Relaxed structures: CrInTe4

A uniaxial stress strained CrInTe4 along [010]. Positive strain is tensile. The atoms and the rest of the lattice relaxed, so that the only stress is the imposed one.

CrInTe4 (P2/m), spin-polarized, relaxed in PBEsol:
{"group": "P2/m", "cell": {"a": 5.731, "b": 3.864, "c": 7.466, "beta": 98.01}, "sites": [["Cr", "1f", 0, 0.5, 0.5], ["In", "1a", 0, 0, 0], ["Te", "2m", 0.2605, 0, 0.3769], ["Te", "2n", 0.2742, 0.5, 0.8129]]}

CrInTe4 (P2/m), spin-polarized, relaxed in HSE06:
{"group": "P2/m", "cell": {"a": 5.677, "b": 4.119, "c": 7.784, "beta": 98.25}, "sites": [["Cr", "1f", 0, 0.5, 0.5], ["In", "1a", 0, 0, 0], ["Te", "2m", 0.2763, 0, 0.394], ["Te", "2n", 0.2406, 0.5, 0.8284]]}

CrInTe4 (P2/m), -1.5% uniaxial strain along [010], spin-polarized, relaxed in PBEsol:
{"group": "P2/m", "cell": {"a": 5.778, "b": 3.806, "c": 7.476, "beta": 98.31}, "sites": [["Cr", "1f", 0, 0.5, 0.5], ["In", "1a", 0, 0, 0], ["Te", "2m", 0.2596, 0, 0.3755], ["Te", "2n", 0.2757, 0.5, 0.8113]]}

CrInTe4 (P2/m), -1.5% uniaxial strain along [010], spin-polarized, relaxed in HSE06:
{"group": "P2/m", "cell": {"a": 5.704, "b": 4.057, "c": 15.585, "beta": 98.59}, "sites": [["Cr", "1b", 0, 0.5, 0], ["Cr", "1f", 0, 0.5, 0.5], ["In", "2m", 0, 0, 0.2499], ["Te", "2m", 0.2761, 0, 0.9463], ["Te", "2m", 0.2764, 0, 0.4464], ["Te", "2n", 0.2418, 0.5, 0.6641], ["Te", "2n", 0.2422, 0.5, 0.164]]}

CrInTe4 (P2/m), -3% uniaxial strain along [010], spin-polarized, relaxed in PBEsol:
{"group": "P2/m", "cell": {"a": 5.832, "b": 3.748, "c": 14.964, "beta": 98.52}, "sites": [["Cr", "1b", 0, 0.5, 0], ["Cr", "1f", 0, 0.5, 0.5], ["In", "2m", 0.0002, 0, 0.25], ["Te", "2m", 0.2585, 0, 0.937], ["Te", "2m", 0.2586, 0, 0.437], ["Te", "2n", 0.2768, 0.5, 0.6549], ["Te", "2n", 0.2771, 0.5, 0.1549]]}

CrInTe4 (P2/m), -3% uniaxial strain along [010], spin-polarized, relaxed in HSE06 (doubtful: it relaxed to a cell whose proportions differ from the given one's by over 8%):
{"group": "P2/m", "cell": {"a": 5.731, "b": 3.996, "c": 15.63, "beta": 99.03}, "sites": [["Cr", "1b", 0, 0.5, 0], ["Cr", "1f", 0, 0.5, 0.5], ["In", "2m", 0.0004, 0, 0.75], ["Te", "2m", 0.2764, 0, 0.4459], ["Te", "2m", 0.2766, 0, 0.946], ["Te", "2n", 0.2424, 0.5, 0.164], ["Te", "2n", 0.2428, 0.5, 0.664]]}

CrInTe4 (P2/m), -4.5% uniaxial strain along [010], spin-polarized, relaxed in PBEsol:
{"group": "P2/m", "cell": {"a": 5.879, "b": 3.69, "c": 7.478, "beta": 98.42}, "sites": [["Cr", "1f", 0, 0.5, 0.5], ["In", "1a", 0, 0, 0], ["Te", "2m", 0.2575, 0, 0.3712], ["Te", "2n", 0.2795, 0.5, 0.8068]]}

CrInTe4 (P2/m), -4.5% uniaxial strain along [010], spin-polarized, relaxed in HSE06 (doubtful: it relaxed to a cell whose proportions differ from the given one's by over 8%):
{"group": "P2/m", "cell": {"a": 5.766, "b": 3.934, "c": 15.673, "beta": 99.59}, "sites": [["Cr", "1b", 0, 0.5, 0], ["Cr", "1f", 0, 0.5, 0.5], ["In", "2m", 0.001, 0, 0.2501], ["Te", "2m", 0.2755, 0, 0.9453], ["Te", "2m", 0.2765, 0, 0.4457], ["Te", "2n", 0.2437, 0.5, 0.6639], ["Te", "2n", 0.2447, 0.5, 0.1636]]}

CrInTe4 (P2/m), -4.5% uniaxial strain along [010], other dimensions held, spin-polarized, relaxed in PBEsol:
{"group": "P2/m", "cell": {"a": 5.731, "b": 3.69, "c": 7.467, "beta": 98.02}, "sites": [["Cr", "1f", 0, 0.5, 0.5], ["In", "1a", 0, 0, 0], ["Te", "2m", 0.2603, 0, 0.3689], ["Te", "2n", 0.2847, 0.5, 0.8049]]}

CrInTe4 (P2/m), -4.5% uniaxial strain along [010], other dimensions held, spin-polarized, relaxed in HSE06:
{"group": "P2/m", "cell": {"a": 5.678, "b": 3.934, "c": 15.56, "beta": 98.19}, "sites": [["Cr", "1b", 0, 0.5, 0], ["Cr", "1f", 0, 0.5, 0.5], ["In", "2m", 0.0007, 0, 0.25], ["Te", "2m", 0.2784, 0, 0.9443], ["Te", "2m", 0.279, 0, 0.4445], ["Te", "2n", 0.247, 0.5, 0.6625], ["Te", "2n", 0.2478, 0.5, 0.1623]]}
